Computed properties of AgS4Cl (I41/amd)

This crystal was derived from AgS4Br (I41/a; itself made from AgO4I by substitution) by replacing Br by Cl.

We optimised the atoms and lattice with plane-wave PBEsol in VASP, keeping the symmetry. For comparison we relaxed it with the machine-learned potential PET-OMat-S.

Computing times, on virtual CPUs of a shared server
Method | k-points | One run
PBEsol (VASP) | 5×5×5 | 3.6 min on 1 CPU
PET-OMat-S | n/a | under 1 s on 1 CPU
One run is the wall time to compute the 12-atom cell from scratch, at fixed geometry with those k-points, plus any analysis of its bands, orbitals and charges, which differs between methods.

A machine-learned potential finds that this structure, once disturbed, distorts and gains at least 267 meV per atom. The density of states is a broadened average over interpolated bands, and can be 20% or more from the value at the Fermi level itself. The formation energy's elemental references include the S8 molecule. A review of the runs doubts the volume per atom, formation energy and density of states from PBEsol (VASP), as the cell's symmetry or starting geometry may have kept it from a lower structure.

The crystal is tetragonal (I41/amd). Its primitive cell in extended XYZ format, in Å:
12
Lattice="0 -5.94 0 -5.94 0 0 2.97 -2.97 -8.058" pbc="T T T"
S -0.981 -4.455 -6.044
S -1.485 -3.951 -2.015
S -4.455 -1.989 -2.015
S 0.981 -7.425 -6.044
S -0.981 -7.425 -6.044
S -4.455 -3.951 -2.015
S -1.485 -1.989 -2.015
S 0.981 -4.455 -6.044
Cl -2.97 -5.94 -4.029
Cl 0 0 0
Ag -2.97 -2.97 0
Ag 0 -2.97 -4.029

Property | PBEsol | PET-OMat-S
Formation energy (eV/atom) | 0.278 | 0.236
Volume per atom (Å³) | 23.69 | 26.09
Density of states within 0.4 eV of E_F (states/eV per atom) | 0.71 | n/a

It has no band gap in PBEsol, and the states at the Fermi level are mainly S p.

At 0 K, PET-OMat-S finds it unstable, with imaginary vibration at the zone centre (down to 163i cm⁻¹). In PBEsol it is unstable against its elements.